CaC4Se4 (I41/amd)

CaC4Se4 was modelled from CaC4O4 (I41/amd) by replacing O by Se.

How was it computed?
Our DFT code relaxed the cell in r2SCAN, with our DFT code's soft PAW datasets, plane waves to 500 eV, Gaussian smearing of 0.02 eV. That geometry also served for the hybrid HSE06 (VASP). A copy was also relaxed with PBEsol (our DFT code).

Computing times, on virtual CPUs of a shared AMD EPYC server
Method | k-points | One run
r2SCAN (our DFT code) | 3×3×3 | 94 s on 1 CPU
PBEsol (our DFT code) | 3×3×3 | 51 s on 1 CPU
r2SCAN+D3(BJ) (our DFT code) | 3×3×3 | 52 s on 1 CPU
RS-DDH (our DFT code) | 2×2×2 | 90 s on 2 CPUs
HSE06 (VASP) | 2×2×2 | not given
One run is the wall time to compute the 18-atom cell from scratch, at fixed geometry with those k-points, plus any analysis of its bands, orbitals and charges, which differs between methods. One run of RS-DDH (our DFT code) leaves out the run for its permittivity.

A machine-learned potential finds that this structure, once disturbed, distorts and gains at least 29 meV per atom. The formation energy's elemental references include diamond-cubic C.

Where are the atoms?
{"space_group": "I41/amd (No. 141, origin choice 1)", "abc_angstrom": [9.344, 9.344, 11.302], "angles": [90, 90, 90], "sites": [["C", "8e", 0, 0, 0.1755], ["C", "8e", 0, 0, 0.0543], ["Se", "16h", 0.1682, 0, 0.2609], ["Ca", "4b", 0, 0, 0.5]]}

Ca has 8 Se at 3.10 to 3.13 Å.

What does the calculation predict?
Property | r2SCAN | HSE06 | PBEsol
Band gap (eV) | 1.28 | 1.71 | 0.96
Formation energy (eV/atom) | 0.130 | n/a | 0.254
Volume per atom (Å³) | 27.41 | n/a | 26.65
Mean static permittivity | 10.1 | n/a | n/a
Long-wavelength refractive index | 2.57 | n/a | n/a
Highest TO phonon at Γ (cm⁻¹) | 2129 | n/a | 2089

In r2SCAN the gap is nearly direct; the valence edge is mainly Se p; the conduction edge is mainly C p and Se p.

What is known of its stability?
At 0 K, r2SCAN finds it unstable, with imaginary vibration at the zone centre (down to 32i cm⁻¹). In r2SCAN it is unstable against its elements.